Relaxed structures: Ba2SrCaSe4

One point defect at a time was put into Ba2SrCaSe4: Se vacancy (next to 3 Ba, 1 Ca and 2 Sr); Ba interstitial. The perfect cell has 32 atoms. Its lattice was held, and the atoms relaxed.

A neutral Se vacancy (next to 3 Ba, 1 Ca and 2 Sr) in Ba2SrCaSe4 (P2/m), 32-atom cell, spin-polarized, relaxed in r2SCAN:
31
Lattice="-5.2041 0 -7.383 7.8042 9.0135 -0.0003 7.8042 -9.0135 -0.0003" pbc="T T T"
Ba 2.6 -9.009 -7.38
Ba 2.602 -4.507 -7.378
Ba -1.306 -2.257 -7.378
Ba 2.6 -0.004 -7.38
Ba 6.499 2.257 -7.378
Ba 2.568 4.507 -7.355
Se 7.779 -4.507 -5.419
Se -0.055 -0.016 -5.411
Se 7.749 0.016 -5.411
Se 3.945 2.254 -5.379
Se 7.762 4.507 -5.387
Se 3.945 6.76 -5.379
Se 3.943 -6.738 -5.344
Se 3.943 -2.275 -5.344
Ca 5.325 -4.507 -3.765
Sr 1.276 -2.229 -3.705
Sr 9.11 -2.245 -3.689
Ca 5.199 -0.004 -3.689
Ca 13.003 0.004 -3.69
Sr 1.306 2.245 -3.689
Sr 9.08 2.229 -3.705
Ca 5.196 4.507 -3.684
Se 6.447 -6.747 -2.012
Se 6.447 -2.267 -2.012
Se 2.643 -0.022 -1.98
Se 10.448 0.022 -1.981
Se 6.467 2.257 -2
Se 2.64 4.507 -1.982
Se 6.467 6.757 -2
Ba 11.698 -2.246 -0.011
Ba 3.894 2.246 -0.011

A neutral Se vacancy (next to 3 Ba, 1 Ca and 2 Sr) in Ba2SrCaSe4 (P2/m), 32-atom cell, spin-polarized, relaxed in PBEsol:
31
Lattice="-5.1358 0 -7.2804 7.7024 8.8974 -0.0008 7.7024 -8.8974 -0.0008" pbc="T T T"
Ba 2.568 -8.893 -7.279
Ba 2.568 -4.449 -7.274
Ba -1.286 -2.226 -7.273
Ba 2.568 -0.004 -7.279
Ba 6.416 2.226 -7.274
Ba 2.531 4.449 -7.251
Se 3.894 -6.654 -5.272
Se 7.68 -4.449 -5.348
Se 3.894 -2.244 -5.272
Se -0.054 -0.02 -5.341
Se 7.649 0.02 -5.341
Se 3.893 2.226 -5.31
Se 7.658 4.449 -5.316
Se 3.893 6.671 -5.31
Ca 5.25 -4.449 -3.71
Sr 1.261 -2.201 -3.652
Sr 8.964 2.201 -3.653
Sr 8.99 -2.215 -3.639
Ca 5.132 -0.002 -3.639
Ca 12.834 0.002 -3.64
Sr 1.288 2.215 -3.638
Ca 5.127 4.449 -3.634
Se 6.362 -6.661 -1.982
Se 6.362 -2.237 -1.982
Se 2.611 -0.022 -1.951
Se 10.313 0.022 -1.951
Se 6.384 2.23 -1.97
Se 2.604 4.449 -1.952
Se 6.384 6.668 -1.97
Ba 11.544 -2.217 -0.012
Ba 3.842 2.217 -0.011

A neutral Ba interstitial in Ba2SrCaSe4 (P2/m), 32-atom cell, spin-polarized, relaxed in r2SCAN:
33
Lattice="-5.2041 0 -7.383 7.8042 9.0135 -0.0003 7.8042 -9.0135 -0.0003" pbc="T T T"
Ba -1.472 -2.587 -7.304
Ba 3.057 0 -7.309
Ba -1.472 2.587 -7.304
Se 0 0 -5.614
Se 8.011 0 -5.591
Se 3.878 -2.544 -5.512
Se 3.878 2.544 -5.512
Se 3.905 -6.78 -5.412
Se 7.724 -4.413 -5.397
Se 7.724 4.413 -5.397
Se 3.905 6.78 -5.412
Ba 5.223 0 -4.205
Sr 1.3 -2.312 -3.802
Ca -2.61 0 -3.798
Sr 1.3 2.312 -3.802
Ca 5.145 -4.567 -3.734
Sr 9.111 -2.214 -3.747
Sr 9.111 2.214 -3.747
Ca 5.145 4.567 -3.734
Se 6.466 -6.812 -2.151
Se 10.522 0 -2.154
Se 6.466 6.812 -2.151
Se 2.592 -4.555 -2.063
Se 2.592 4.555 -2.063
Se 6.453 -2.303 -1.982
Se 2.668 0 -2.023
Se 6.453 2.303 -1.982
Ca 5.264 0 -1.031
Ba 7.712 -4.603 -0.087
Ba 11.718 -2.186 -0.106
Ba 0.068 0 -0.124
Ba 11.718 2.186 -0.106
Ba 7.712 4.603 -0.087

A neutral Ba interstitial in Ba2SrCaSe4 (P2/m), 32-atom cell, spin-polarized, relaxed in PBEsol:
33
Lattice="-5.1358 0 -7.2804 7.7024 8.8974 -0.0008 7.7024 -8.8974 -0.0008" pbc="T T T"
Ba -1.458 -2.546 -7.199
Ba 2.965 0 -7.234
Ba -1.458 2.546 -7.199
Se 3.861 -2.47 -5.467
Se -0.009 0 -5.511
Se 7.865 0 -5.536
Se 3.861 2.47 -5.467
Se 3.842 -6.689 -5.327
Se 7.634 -4.363 -5.32
Se 7.634 4.363 -5.32
Se 3.842 6.689 -5.327
Ba 5.161 0 -4.092
Sr 1.294 -2.275 -3.757
Sr 1.294 2.275 -3.757
Ca 5.087 -4.499 -3.683
Sr 8.981 -2.181 -3.691
Ca -2.571 0 -3.745
Sr 8.981 2.181 -3.691
Ca 5.087 4.499 -3.683
Se 6.396 -6.726 -2.127
Se 10.384 0 -2.078
Se 6.396 6.726 -2.127
Se 2.557 -4.487 -2.049
Se 2.609 0 -2.004
Se 2.557 4.487 -2.049
Se 6.364 -2.268 -1.944
Se 6.364 2.268 -1.944
Ca 5.147 0 -0.987
Ba 7.62 -4.54 -0.088
Ba 11.6 -2.207 -0.131
Ba 0.063 0 -0.118
Ba 11.6 2.207 -0.131
Ba 7.62 4.54 -0.088
